Crystal record: V2MoSe4Te2 (P3m1)

The starting structure is a calculated one from the Alexandria database (agm004562677).

Method
We optimised the atoms and lattice with plane-wave r2SCAN+rVV10 in our DFT code, keeping the symmetry. We then ran LDA (VASP) on the result. For comparison we relaxed it with rVV10 (our DFT code).

Computing times, on virtual CPUs of a shared AMD EPYC server
Method | k-points | One run
r2SCAN+rVV10 (our DFT code) | 11×11×2 | 1.6 min on 2 CPUs
r2SCAN+rVV10 (VASP) | 11×11×2 | not given
rVV10 (our DFT code) | 11×11×2 | 2.2 min on 1 CPU
LDA (VASP) | 11×11×2 | not given
r2SCAN (our DFT code) | 11×11×2 | 1.7 min on 1 CPU
MS-B86bl (VASP) | 11×11×2 | not given
HSE06 (our DFT code) | 10×10×2 | 2.8 min on 12 CPUs
PBEsol+DMFT (w2dynamics) | 12×12×2 | not given
One run is the wall time to compute the 9-atom cell from scratch, at fixed geometry with those k-points, plus any analysis of its bands, orbitals and charges, which differs between methods. DMFT's k-points and times are for primitive cells, which can have fewer atoms, and one run covers its bands and all the iterations of its loop.

A machine-learned potential finds that this structure, once disturbed, distorts and gains at least 17 meV per atom. r2SCAN+rVV10 tends to overstate a metal's moments. The density of states is a broadened average over interpolated bands, and can be 20% or more from the value at the Fermi level itself. Bulk V2MoSe4Te2 was computed with parallel spins. At its relaxed geometry under rVV10, the lower of two antiparallel starts ends within 15 meV per magnetic atom, so the true order is left open.

Structure
The crystal is trigonal, P3m1 (No. 156), with a = 3.407 Å, c = 20.542 Å. Its sites are V 1a (0, 0, 0.0005), 1b (1/3, 2/3, 0.3101); Se 1a (0, 0, 0.2341), 1a (0, 0, 0.3863), 1b (1/3, 2/3, 0.0767), 1b (1/3, 2/3, 0.9244); Mo 1a (0, 0, 0.6401); Te 1b (1/3, 2/3, 0.5500), 1b (1/3, 2/3, 0.7301).

Properties
Formation energy (eV/atom): r2SCAN+rVV10 gives −0.641, rVV10 gives −0.461
Spin moment per atom (μB): r2SCAN+rVV10 gives 0.23, rVV10 gives 0.21, LDA gives 0.17
Volume per atom (Å³): r2SCAN+rVV10 gives 22.95, rVV10 gives 23.43
Density of states at E_F (states/eV per atom): r2SCAN+rVV10 gives 0.25, rVV10 gives 0.42, LDA gives 0.60

It has no band gap in r2SCAN+rVV10, and the states at the Fermi level are mainly Mo d, V d and Te p. It has none in HSE06 either. Dynamical mean-field theory (PBEsol+DMFT in w2dynamics; U = 3.2 eV and J = 0.53 eV on Mo d; U = 4.9 eV and J = 0.64 eV on V d; a static U of 3 eV on Se p and 2 eV on Te p) describes the paramagnet at 600 K. Such results depend on U and J, and some true Mott insulators stay metals. The paramagnet is a metal whose quasiparticles are damped, so its mass enhancement is rough. It has a mass enhancement of 1.6 and no large unscreened d moment.